Relaxed structures: AgIn4Sb

In AgIn4Sb, every Ag atom was replaced by Cu or Pd. Each began in the structure of AgIn4Sb, and the atoms and the lattice relaxed within its symmetry.

CuIn4Sb (C2/m), held on the lattice of AgIn4Sb, relaxed in PBEsol:
{"group": "C2/m", "cell": {"a": 5.95, "b": 9.475, "c": 5.641, "beta": 114.6}, "sites": [["Cu", "2d", 0, 0.5, 0.5], ["In", "4g", 0, 0.3437, 0], ["In", "4h", 0, 0.1801, 0.5], ["Sb", "2a", 0, 0, 0]]}
